Relaxed structures: CdPbSSe

Biaxial strain was applied to CdPbSSe in the (11-20) plane. Positive strain is tensile. The atoms and the rest of the lattice relaxed, so that the only stress is the imposed one.

CdPbSSe (R3m), +0.5% biaxial strain in the (11-20) plane, relaxed in PBEsol (VASP):
{"group": "Cm", "cell": {"a": 7.095, "b": 4.055, "c": 7.08, "beta": 109.51}, "sites": [["Cd", "2a", 0.2457, 0, 0.7373], ["Pb", "2a", 0.2529, 0.5, 0.258], ["S", "2a", 0.0102, 0.5, 0.5285], ["Se", "2a", 0.4912, 0.5, 0.9762]]}

CdPbSSe (R3m), +1.5% biaxial strain in the (11-20) plane, relaxed in PBEsol (VASP):
{"group": "Cm", "cell": {"a": 7.166, "b": 4.016, "c": 7.15, "beta": 109.51}, "sites": [["Cd", "2a", 0.2455, 0, 0.7369], ["Pb", "2a", 0.2533, 0.5, 0.2574], ["S", "2a", 0.0118, 0.5, 0.5289], ["Se", "2a", 0.4893, 0.5, 0.9767]]}

CdPbSSe (R3m), +1.5% biaxial strain in the (11-20) plane, other dimensions held, relaxed in PBEsol (VASP):
{"group": "Cm", "cell": {"a": 7.166, "b": 4.076, "c": 7.15, "beta": 109.51}, "sites": [["Cd", "2a", 0.2455, 0, 0.7368], ["Pb", "2a", 0.2529, 0.5, 0.2574], ["S", "2a", 0.0109, 0.5, 0.5291], ["Se", "2a", 0.4907, 0.5, 0.9768]]}
